Relaxed structures: NbW2Mo

Biaxial strain was applied to NbW2Mo in the (010) plane. Positive strain is tensile. Indices refer to the conventional cell of the ordered crystal (Cmm2). The atoms and the rest of the lattice relaxed, so that the only stress is the imposed one.

NbW2Mo (Cmm2), -1% biaxial strain in the (010) plane, relaxed in PBEsol (VASP):
{"group": "Cmm2", "cell": {"a": 3.139, "b": 4.535, "c": 8.889}, "sites": [["Mo", "2b", 0, 0.5, 0.7452], ["Nb", "2a", 0, 0, 0.9987], ["W", "2a", 0, 0, 0.5012], ["W", "2b", 0, 0.5, 0.255]]}

NbW2Mo (Cmm2), -2% biaxial strain in the (010) plane, relaxed in PBEsol (VASP):
{"group": "Cmm2", "cell": {"a": 3.107, "b": 4.574, "c": 8.8}, "sites": [["Mo", "2b", 0, 0.5, 0.7456], ["Nb", "2a", 0, 0, 0.9985], ["W", "2a", 0, 0, 0.5013], ["W", "2b", 0, 0.5, 0.2546]]}

NbW2Mo (Cmm2), -3% biaxial strain in the (010) plane, relaxed in PBEsol (VASP):
{"group": "Cmm2", "cell": {"a": 3.076, "b": 4.618, "c": 8.71}, "sites": [["Mo", "2b", 0, 0.5, 0.7461], ["Nb", "2a", 0, 0, 0.9984], ["W", "2a", 0, 0, 0.5014], ["W", "2b", 0, 0.5, 0.2541]]}

NbW2Mo (Cmm2), -3% biaxial strain in the (010) plane, other dimensions held, relaxed in PBEsol (VASP):
{"group": "Cmm2", "cell": {"a": 3.076, "b": 4.493, "c": 8.71}, "sites": [["Mo", "2b", 0, 0.5, 0.7463], ["Nb", "2a", 0, 0, 0.9983], ["W", "2a", 0, 0, 0.5014], ["W", "2b", 0, 0.5, 0.2539]]}
